Relaxed structures: Cu2ZnSiTe4

Hydrostatic pressure was applied to Cu2ZnSiTe4. The atoms and the lattice relaxed at each pressure.

Cu2ZnSiTe4 (I-42m), relaxed in MS1 (VASP):
{"group": "I-42m", "cell": {"a": 5.96, "c": 11.819}, "sites": [["Cu", "4d", 0, 0.5, 0.25], ["Si", "2b", 0, 0, 0.5], ["Te", "8i", 0.242, 0.242, 0.6312], ["Zn", "2a", 0, 0, 0]]}

Cu2ZnSiTe4 (I-42m), at 1.5 GPa, relaxed in HSE06 (our DFT code):
{"group": "I-42m", "cell": {"a": 5.946, "c": 11.864}, "sites": [["Cu", "4d", 0, 0.5, 0.25], ["Si", "2b", 0, 0, 0.5], ["Te", "8i", 0.24, 0.24, 0.6281], ["Zn", "2a", 0, 0, 0]]}

Cu2ZnSiTe4 (I-42m), at 1.5 GPa, relaxed in PBEsol (our DFT code):
{"group": "I-42m", "cell": {"a": 5.893, "c": 11.686}, "sites": [["Cu", "4d", 0, 0.5, 0.25], ["Si", "2b", 0, 0, 0.5], ["Te", "8i", 0.2435, 0.2435, 0.6308], ["Zn", "2a", 0, 0, 0]]}

Cu2ZnSiTe4 (I-42m), at 1.5 GPa, relaxed in r2SCAN (our DFT code):
{"group": "I-42m", "cell": {"a": 5.928, "c": 11.804}, "sites": [["Cu", "4d", 0, 0.5, 0.25], ["Si", "2b", 0, 0, 0.5], ["Te", "8i", 0.2423, 0.2423, 0.6296], ["Zn", "2a", 0, 0, 0]]}

Cu2ZnSiTe4 (I-42m), at 1.5 GPa, relaxed in LDA (GPAW):
{"group": "I-42m", "cell": {"a": 5.824, "c": 11.569}, "sites": [["Cu", "4d", 0, 0.5, 0.25], ["Si", "2b", 0, 0, 0.5], ["Te", "8i", 0.245, 0.245, 0.631], ["Zn", "2a", 0, 0, 0]]}

Cu2ZnSiTe4 (I-42m), at 1.5 GPa, relaxed in MS1 (VASP):
{"group": "I-42m", "cell": {"a": 5.911, "c": 11.725}, "sites": [["Cu", "4d", 0, 0.5, 0.25], ["Si", "2b", 0, 0, 0.5], ["Te", "8i", 0.2426, 0.2426, 0.6312], ["Zn", "2a", 0, 0, 0]]}

Cu2ZnSiTe4 (I-42m), at 3 GPa, relaxed in HSE06 (our DFT code):
{"group": "I-42m", "cell": {"a": 5.9, "c": 11.77}, "sites": [["Cu", "4d", 0, 0.5, 0.25], ["Si", "2b", 0, 0, 0.5], ["Te", "8i", 0.2406, 0.2406, 0.6284], ["Zn", "2a", 0, 0, 0]]}

Cu2ZnSiTe4 (I-42m), at 3 GPa, relaxed in PBEsol (our DFT code):
{"group": "I-42m", "cell": {"a": 5.85, "c": 11.603}, "sites": [["Cu", "4d", 0, 0.5, 0.25], ["Si", "2b", 0, 0, 0.5], ["Te", "8i", 0.2439, 0.2439, 0.6308], ["Zn", "2a", 0, 0, 0]]}

Cu2ZnSiTe4 (I-42m), at 3 GPa, relaxed in r2SCAN (our DFT code):
{"group": "I-42m", "cell": {"a": 5.884, "c": 11.718}, "sites": [["Cu", "4d", 0, 0.5, 0.25], ["Si", "2b", 0, 0, 0.5], ["Te", "8i", 0.2428, 0.2428, 0.6297], ["Zn", "2a", 0, 0, 0]]}

Cu2ZnSiTe4 (I-42m), at 3 GPa, relaxed in LDA (GPAW):
{"group": "I-42m", "cell": {"a": 5.785, "c": 11.494}, "sites": [["Cu", "4d", 0, 0.5, 0.25], ["Si", "2b", 0, 0, 0.5], ["Te", "8i", 0.2453, 0.2453, 0.631], ["Zn", "2a", 0, 0, 0]]}

Cu2ZnSiTe4 (I-42m), at 3 GPa, relaxed in MS1 (VASP):
{"group": "I-42m", "cell": {"a": 5.868, "c": 11.637}, "sites": [["Cu", "4d", 0, 0.5, 0.25], ["Si", "2b", 0, 0, 0.5], ["Te", "8i", 0.2432, 0.2432, 0.6313], ["Zn", "2a", 0, 0, 0]]}

Cu2ZnSiTe4 (I-42m), at 6 GPa, relaxed in HSE06 (our DFT code):
{"group": "I-42m", "cell": {"a": 5.82, "c": 11.611}, "sites": [["Cu", "4d", 0, 0.5, 0.25], ["Si", "2b", 0, 0, 0.5], ["Te", "8i", 0.2416, 0.2416, 0.6287], ["Zn", "2a", 0, 0, 0]]}

Cu2ZnSiTe4 (I-42m), at 6 GPa, relaxed in PBEsol (our DFT code):
{"group": "I-42m", "cell": {"a": 5.776, "c": 11.46}, "sites": [["Cu", "4d", 0, 0.5, 0.25], ["Si", "2b", 0, 0, 0.5], ["Te", "8i", 0.2446, 0.2446, 0.6307], ["Zn", "2a", 0, 0, 0]]}

Cu2ZnSiTe4 (I-42m), at 6 GPa, relaxed in r2SCAN (our DFT code):
{"group": "I-42m", "cell": {"a": 5.808, "c": 11.569}, "sites": [["Cu", "4d", 0, 0.5, 0.25], ["Si", "2b", 0, 0, 0.5], ["Te", "8i", 0.2435, 0.2435, 0.6298], ["Zn", "2a", 0, 0, 0]]}

Cu2ZnSiTe4 (I-42m), at 6 GPa, relaxed in LDA (GPAW):
{"group": "I-42m", "cell": {"a": 5.718, "c": 11.363}, "sites": [["Cu", "4d", 0, 0.5, 0.25], ["Si", "2b", 0, 0, 0.5], ["Te", "8i", 0.2459, 0.2459, 0.6309], ["Zn", "2a", 0, 0, 0]]}

Cu2ZnSiTe4 (I-42m), at 6 GPa, relaxed in MS1 (VASP):
{"group": "I-42m", "cell": {"a": 5.792, "c": 11.482}, "sites": [["Cu", "4d", 0, 0.5, 0.25], ["Si", "2b", 0, 0, 0.5], ["Te", "8i", 0.2441, 0.2441, 0.6313], ["Zn", "2a", 0, 0, 0]]}

Cu2ZnSiTe4 (I-42m), at 6 GPa, relaxed in optB88-vdW (CP2K):
{"group": "I-42m", "cell": {"a": 5.889, "c": 11.754}, "sites": [["Cu", "4d", 0, 0.5, 0.25], ["Si", "2b", 0, 0, 0.5], ["Te", "8i", 0.2432, 0.2432, 0.6294], ["Zn", "2a", 0, 0, 0]]}
